Crystal record: AlIn3P2AsSb (P1)

This crystal was built from In4P2AsSb (I-4; itself made from InP by substitution) by replacing 25% of the In by Al in an ordered pattern.

How was it computed?
We optimised the atoms and lattice with plane-wave HSE06 in our DFT code. We then ran G0W0@HSE06 (VASP) on the result.

Computing times, on virtual CPUs of a shared AMD EPYC server
Method | k-points | One run
HSE06 (our DFT code) | 4×4×4 | 1.7 min on 2 CPUs
r2SCAN (our DFT code) | 6×6×6 | 3.4 min on 1 CPU
LAK (VASP) | 6×6×6 | not given
G0W0@HSE06 (VASP) | 3×3×3 | not given
evGW0@r2SCAN (VASP) | 3×3×3 | not given
One run is the wall time to compute the 8-atom cell from scratch, at fixed geometry with those k-points, plus any analysis of its bands, orbitals and charges, which differs between methods. Semilocal runs correct the energies, forces and stresses of HSE06 (our DFT code) for a coarse k-mesh, and a single run's time leaves them out.

The G0W0@HSE06 gap is rough, as its basis and k-mesh aren't fully converged. Spin-orbit coupling is left out of the properties listed below, though the crystal holds Sb. The formation energy's elemental references include orthorhombic P.

Where are the atoms?
The crystal is triclinic (P1). Its primitive cell in POSCAR format:
AlIn3P2AsSb
1.0
-3.0319 3.0235 5.9948
2.9841 -2.9977 5.9578
3.0226 2.9884 -5.9818
P As Al In Sb
2 1 1 3 1
Direct
0.7431 0.2683 0.5004
0.9838 0.9827 0.9764
0.5075 0.5066 0.0242
0.6547 0.6187 0.5127
0.1054 0.1381 0.4884
0.3789 0.8932 0.0304
0.8578 0.3506 0.9672
0.2688 0.7417 0.5003

What is known of its stability?
At 0 K, HSE06 finds no imaginary vibration at the zone centre. Its HSE06 energy of mixing from In4P2AsSb and Al4P2AsSb in the I-4 structure is +3 meV/atom.

What does the calculation predict?
Method | Band gap (eV) | Formation energy (eV/atom) | Volume per atom (Å³)
HSE06 | 1.20 | −0.357 | 26.98
G0W0@HSE06 | 1.38 | n/a | n/a

In HSE06 the gap is direct. The self-consistent evGW0@r2SCAN in the program VASP gives a band gap of 1.30 eV. PBEsol in our DFT code disagrees on the band gap, giving 0.47 eV. Local-orbital PBEsol+D3 in the program SIESTA disagrees on the band gap, giving 0.52 eV. The tight-binding model GFN1-xTB has no result, as it failed a test of convergence.